Relaxed structures: TiO2

One point defect at a time was put into TiO2: O vacancy (3-fold site); Li interstitial. The perfect cell has 24 atoms. Its lattice was held, and the atoms relaxed.

A neutral O vacancy (3-fold site) in TiO2 (Pnma), 24-atom cell, relaxed in PBE (Quantum ESPRESSO):
23
Lattice="-5.9771 3.7713 0 5.9771 3.7713 0 0 3.7713 -9.0517" pbc="T T T"
O -2.897 8.431 -8.356
O 3.08 8.539 -8.356
Ti 3.007 6.6 -7.858
Ti -2.969 6.6 -7.796
O -4.539 6.6 -6.876
O 1.517 6.6 -6.865
O -1.443 6.6 -6.761
O 4.466 6.6 -6.755
Ti 0.023 2.828 -5.765
Ti 0.022 6.6 -5.76
O 0.105 4.717 -5.263
O 0.105 8.483 -5.263
O -0.229 6.6 -3.755
O 0.112 2.828 -3.74
Ti -0.003 4.72 -3.269
Ti -0.003 8.48 -3.269
O -4.512 4.497 -2.228
O -1.493 4.526 -2.22
O 1.466 4.931 -2.228
O 4.484 4.903 -2.22
Ti -2.995 4.707 -1.24
Ti 2.982 4.721 -1.24
O 2.918 2.828 -0.794

A neutral Li interstitial in TiO2 (Pnma), 24-atom cell, relaxed in PBE (Quantum ESPRESSO):
25
Lattice="-5.9771 3.7713 0 5.9771 3.7713 0 0 3.7713 -9.0517" pbc="T T T"
O -2.922 8.485 -8.237
O 3.016 8.485 -8.146
Ti -2.813 6.637 -7.79
Ti 3.164 6.563 -7.79
O -1.209 6.614 -6.907
O 4.768 6.585 -6.907
O -4.168 6.573 -6.533
O 1.809 6.627 -6.533
Li 1.992 8.485 -6.249
Ti 0.14 2.862 -5.701
Ti 0.14 6.566 -5.701
O 0.322 8.485 -5.252
O 0.167 4.714 -5.238
O -0.201 2.823 -3.756
O -0.201 6.605 -3.756
Ti -0.072 4.714 -3.234
Ti -0.078 8.485 -3.242
O -4.576 4.714 -2.231
O -1.58 4.714 -2.203
O 1.414 4.714 -2.218
O 4.402 4.714 -2.177
Ti -3.063 4.714 -1.187
Ti 2.917 4.714 -1.16
O -3.09 2.825 -0.69
O 2.887 2.832 -0.69
